Relaxed structures: GaAl3P2Sb2

In GaAl3P2Sb2, every Al atom was replaced by B or In. Each began in the structure of GaAl3P2Sb2, and the atoms and the lattice relaxed within its symmetry.

GaAl3P2Sb2 (Amm2), relaxed in r2SCAN:
{"group": "Amm2", "cell": {"a": 4.107, "b": 8.213, "c": 11.665}, "sites": [["Al", "2b", 0.5, 0, 0.4852], ["Al", "4d", 0, 0.2484, 0.7639], ["Ga", "2b", 0.5, 0, 0.9882], ["P", "4e", 0.5, 0.2491, 0.8747], ["Sb", "2a", 0, 0, 0.1255], ["Sb", "2a", 0, 0, 0.6239]]}

GaAl3P2Sb2 (Amm2), relaxed in r2SCAN+SOC:
{"group": "Amm2", "cell": {"a": 4.106, "b": 8.212, "c": 11.665}, "sites": [["Al", "2b", 0.5, 0, 0.4854], ["Al", "4d", 0, 0.2485, 0.7639], ["Ga", "2b", 0.5, 0, 0.988], ["P", "4e", 0.5, 0.2492, 0.8747], ["Sb", "2a", 0, 0, 0.1253], ["Sb", "2a", 0, 0, 0.6241]]}

GaAl3P2Sb2 (Amm2), relaxed in HISS:
{"group": "Amm2", "cell": {"a": 4.088, "b": 8.171, "c": 11.611}, "sites": [["Al", "2b", 0.5, 0, 0.4853], ["Al", "4d", 0, 0.2483, 0.7638], ["Ga", "2b", 0.5, 0, 0.9884], ["P", "4e", 0.5, 0.2486, 0.8748], ["Sb", "2a", 0, 0, 0.1254], ["Sb", "2a", 0, 0, 0.6238]]}

GaB3P2Sb2 (Amm2), relaxed in PBEsol:
{"group": "Amm2", "cell": {"a": 3.456, "b": 7.306, "c": 10.438}, "sites": [["B", "2b", 0.5, 0, 0.4816], ["B", "4d", 0, 0.2467, 0.2669], ["Ga", "2b", 0.5, 0, 0.9736], ["P", "4e", 0.5, 0.2255, 0.3685], ["Sb", "2a", 0, 0, 0.1465], ["Sb", "2a", 0, 0, 0.6275]]}

GaB3P2Sb2 (Amm2), relaxed in r2SCAN+SOC:
{"group": "Amm2", "cell": {"a": 3.532, "b": 7.309, "c": 10.422}, "sites": [["B", "2b", 0.5, 0, 0.4825], ["B", "4d", 0, 0.2457, 0.2659], ["Ga", "2b", 0.5, 0, 0.9777], ["P", "4e", 0.5, 0.2282, 0.3687], ["Sb", "2a", 0, 0, 0.1441], ["Sb", "2a", 0, 0, 0.6264]]}

GaB3P2Sb2 (Amm2), relaxed in HISS:
{"group": "Amm2", "cell": {"a": 3.539, "b": 7.244, "c": 10.319}, "sites": [["B", "2b", 0.5, 0, 0.4833], ["B", "4d", 0, 0.246, 0.2651], ["Ga", "2b", 0.5, 0, 0.9804], ["P", "4e", 0.5, 0.2292, 0.3685], ["Sb", "2a", 0, 0, 0.1434], ["Sb", "2a", 0, 0, 0.6256]]}

GaIn3P2Sb2 (Amm2), relaxed in r2SCAN:
{"group": "Amm2", "cell": {"a": 4.337, "b": 8.614, "c": 12.298}, "sites": [["Ga", "2b", 0.5, 0, 0.9887], ["In", "2b", 0.5, 0, 0.4864], ["In", "4d", 0, 0.2497, 0.7632], ["P", "4e", 0.5, 0.2383, 0.8795], ["Sb", "2a", 0, 0, 0.116], ["Sb", "2a", 0, 0, 0.6236]]}

GaIn3P2Sb2 (Amm2), relaxed in PBEsol:
{"group": "Amm2", "cell": {"a": 4.317, "b": 8.568, "c": 12.241}, "sites": [["Ga", "2b", 0.5, 0, 0.9885], ["In", "2b", 0.5, 0, 0.4861], ["In", "4d", 0, 0.2499, 0.2634], ["P", "4e", 0.5, 0.2385, 0.8794], ["Sb", "2a", 0, 0, 0.1159], ["Sb", "2a", 0, 0, 0.6237]]}

GaIn3P2Sb2 (Amm2), relaxed in r2SCAN+SOC:
{"group": "Amm2", "cell": {"a": 4.335, "b": 8.612, "c": 12.295}, "sites": [["Ga", "2b", 0.5, 0, 0.9887], ["In", "2b", 0.5, 0, 0.4863], ["In", "4d", 0, 0.2497, 0.7631], ["P", "4e", 0.5, 0.2383, 0.8795], ["Sb", "2a", 0, 0, 0.1161], ["Sb", "2a", 0, 0, 0.6236]]}

GaIn3P2Sb2 (Amm2), relaxed in HISS:
{"group": "Amm2", "cell": {"a": 4.302, "b": 8.551, "c": 12.205}, "sites": [["Ga", "2b", 0.5, 0, 0.9886], ["In", "2b", 0.5, 0, 0.4867], ["In", "4d", 0, 0.2498, 0.7629], ["P", "4e", 0.5, 0.2391, 0.8793], ["Sb", "2a", 0, 0, 0.1163], ["Sb", "2a", 0, 0, 0.6239]]}
